Relaxed structures: Pt3Pd2Ni3Si4

One point defect at a time was put into Pt3Pd2Ni3Si4: Pt-on-Ni antisite (4-fold site); Pd vacancy (12-fold site). The perfect cell has 24 atoms. Its lattice was held, and the atoms relaxed.

A neutral Pt-on-Ni antisite (4-fold site) in Pt3Pd2Ni3Si4 (Pm), 24-atom cell, relaxed in PBE:
24
Lattice="0 -7.1905 0 0.0814 3.5953 6.2906 -7.1802 3.5953 0.0029" pbc="T T T"
Pd -4.434 -3.595 0.098
Pd -4.402 0 0.064
Ni -1.223 -3.595 0.851
Pt -1.218 0 0.872
Si -2.609 -1.877 1.621
Si -6.329 0 1.559
Si -2.609 1.877 1.621
Si -6.254 3.595 1.658
Pt -4.857 -1.772 2.273
Pt -4.857 1.772 2.273
Pt -0.544 -1.851 2.995
Pt -0.544 1.851 2.995
Pt -2.847 0 3.395
Pt -2.872 -3.595 3.457
Ni -5.817 0 4.026
Ni -5.808 3.595 4.001
Si -4.495 -1.783 4.677
Si -4.495 1.783 4.677
Si -0.718 -3.595 4.797
Si -0.701 0 4.813
Pd -2.253 -1.739 5.51
Pd -2.253 1.739 5.51
Ni -6.525 1.858 5.889
Ni -6.525 5.333 5.889

A neutral Pd vacancy (12-fold site) in Pt3Pd2Ni3Si4 (Pm), 24-atom cell, relaxed in PBE:
23
Lattice="0 -7.1905 0 0.0814 3.5953 6.2906 -7.1802 3.5953 0.0029" pbc="T T T"
Pd -4.271 -3.511 0.079
Pd -4.271 -0.084 0.079
Ni -1.279 -3.54 0.827
Ni -1.279 -0.055 0.827
Si -2.636 -1.798 1.45
Si -6.344 -0.009 1.56
Si -2.608 1.798 1.589
Si -6.344 3.604 1.56
Pt -4.895 1.798 2.224
Pt -4.845 -1.798 2.292
Pt -0.616 -1.798 2.886
Pt -0.572 1.798 2.932
Pt -2.873 0.122 3.574
Pt -2.873 3.474 3.574
Ni -5.849 -0.003 4.033
Ni -5.849 3.599 4.033
Si -4.445 -1.798 4.689
Si -4.435 1.798 4.654
Si -0.755 -3.71 4.854
Si -0.755 0.115 4.854
Pd -2.147 -1.798 5.514
Ni -6.495 1.798 5.95
Ni -6.528 5.393 5.957
